Relaxed structures: KNbO3

In KNbO3, every O atom was replaced by S or Se. Each began in the structure of KNbO3, and the atoms and the lattice relaxed within its symmetry.

KNbO3 (R3m), relaxed in MS2 (GPAW):
{"group": "R3m", "cell": {"a": 5.671, "c": 6.974}, "sites": [["K", "3a", 0, 0, 0.5038], ["Nb", "3a", 0, 0, 0.9912], ["O", "9b", 0.0026, 0.5013, 0.5205]]}

KNbS3 (R3m), unstable to distortion according to a learned potential, relaxed in LDA (ABINIT):
{"group": "R3m", "cell": {"a": 6.763, "c": 8.392}, "sites": [["K", "3a", 0, 0, 0.5156], ["Nb", "3a", 0, 0, 0.9783], ["S", "9b", 0.1722, 0.3444, 0.8542]]}

KNbS3 (R3m), unstable to distortion according to a learned potential, relaxed in MS2 (GPAW):
{"group": "R3m", "cell": {"a": 6.895, "c": 8.633}, "sites": [["K", "3a", 0, 0, 0.5154], ["Nb", "3a", 0, 0, 0.9729], ["S", "9b", 0.1707, 0.3414, 0.856]]}

KNbSe3 (R3m), unstable to distortion according to a learned potential, relaxed in MS2 (GPAW):
{"group": "R3m", "cell": {"a": 7.206, "c": 9.07}, "sites": [["K", "3a", 0, 0, 0.5218], ["Nb", "3a", 0, 0, 0.9673], ["Se", "9b", 0.1735, 0.347, 0.8557]]}
